Tetragonal CaB12Si from first principles

This crystal was built from BaB12Si (P4/mmm; itself made from BaB6 by substitution) by replacing Ba by Ca.

The geometry is from PBEsol (GPAW, 500 eV cutoff) under symmetry constraints. Values from the machine-learned potential SevenNet-l3i5 follow a separate relaxation.

Computing times, on virtual CPUs of a shared server
Method | k-points | One run
PBEsol (GPAW) | 7×7×4 | 1.8 min on 2 CPUs
SevenNet-l3i5 | n/a | 1.1 s on 1 CPU
One run is the wall time to compute the 14-atom cell from scratch, at fixed geometry with those k-points, plus any analysis of its bands, orbitals and charges, which differs between methods.

A machine-learned potential finds that this structure, once disturbed, distorts and gains at least 89 meV per atom.

Property | Method and value
Band gap (eV) | PBEsol gives 0.08
Formation energy (eV/atom) | PBEsol gives 0.046, SevenNet-l3i5 gives 0.021
Volume per atom (Å³) | PBEsol gives 10.01, SevenNet-l3i5 gives 10.14

The PBEsol gap is so narrow that the bands may be crossed or inverted.

At 0 K, SevenNet-l3i5 finds it unstable against strain. In PBEsol it is unstable against its elements.

The crystal is tetragonal (P4/mmm). Its primitive cell in POSCAR format:
CaB12Si
1.0
4.1226 0 0
0 4.1226 0
0 0 8.2429
B Si Ca
12 1 1
Direct
0.5 0.5 0.1001
0.5 0.799 0.2493
0.5 0.201 0.2493
0.201 0.5 0.2493
0.799 0.5 0.2493
0.5 0.5 0.3992
0.5 0.5 0.6008
0.5 0.799 0.7507
0.5 0.201 0.7507
0.201 0.5 0.7507
0.799 0.5 0.7507
0.5 0.5 0.8999
0 0 0
0 0 0.5